Relaxed structures: NbWSe3Te

In NbWSe3Te, one Se atom in 12 (site 3 of 3) was replaced by P, Br or Sb. All runs used one cell of 24 atoms, in which the atoms and the lattice relaxed.

P substituting for Se (site 3 of 3) in NbWSe3Te (P3m1), 1 in 12, relaxed in PBE+D3(BJ) (VASP):
{"group": "P3m1", "cell": {"a": 6.782, "c": 12.8}, "sites": [["Nb", "1a", 0, 0, 0.7386], ["Nb", "3d", 0.505, 0.01, 0.7389], ["P", "1a", 0, 0, 0.1354], ["Se", "1a", 0, 0, 0.3827], ["Se", "1b", "1/3", "2/3", 0.6131], ["Se", "3d", 0.0016, 0.5008, 0.3797], ["Se", "3d", 0.3315, 0.1657, 0.6077], ["Se", "3d", 0.5005, 0.0009, 0.1244], ["Te", "1b", "1/3", "2/3", 0.8885], ["Te", "3d", 0.3313, 0.1656, 0.8946], ["W", "1b", "1/3", "2/3", 0.2515], ["W", "3d", 0.3285, 0.1643, 0.2515]]}

Br substituting for Se (site 3 of 3) in NbWSe3Te (P3m1), 1 in 12, relaxed in PBE+D3(BJ) (VASP):
{"group": "P3m1", "cell": {"a": 6.786, "c": 12.88}, "sites": [["Br", "1a", 0, 0, 0.1229], ["Nb", "1a", 0, 0, 0.7361], ["Nb", "3d", 0.0107, 0.5053, 0.7371], ["Se", "1a", 0, 0, 0.3824], ["Se", "1b", "1/3", "2/3", 0.6033], ["Se", "3d", 0.0007, 0.5004, 0.1275], ["Se", "3d", 0.3357, 0.1679, 0.6092], ["Se", "3d", 0.5013, 0.0026, 0.3852], ["Te", "1b", "1/3", "2/3", 0.8931], ["Te", "3d", 0.3332, 0.1666, 0.8869], ["W", "1b", "1/3", "2/3", 0.2567], ["W", "3d", 0.3371, 0.1685, 0.256]]}

Sb substituting for Se (site 3 of 3) in NbWSe3Te (P3m1), 1 in 12, relaxed in PBE+D3(BJ) (VASP):
{"group": "P3m1", "cell": {"a": 6.82, "c": 12.863}, "sites": [["Nb", "1a", 0, 0, 0.7388], ["Nb", "3d", 0.0018, 0.5009, 0.7381], ["Sb", "1a", 0, 0, 0.1097], ["Se", "1a", 0, 0, 0.3792], ["Se", "1b", "1/3", "2/3", 0.6087], ["Se", "3d", 0.0027, 0.5014, 0.3834], ["Se", "3d", 0.3333, 0.1667, 0.6095], ["Se", "3d", 0.5006, 0.0013, 0.1285], ["Te", "1b", "1/3", "2/3", 0.8914], ["Te", "3d", 0.3329, 0.1665, 0.8902], ["W", "1b", "1/3", "2/3", 0.2549], ["W", "3d", 0.3384, 0.1692, 0.2561]]}
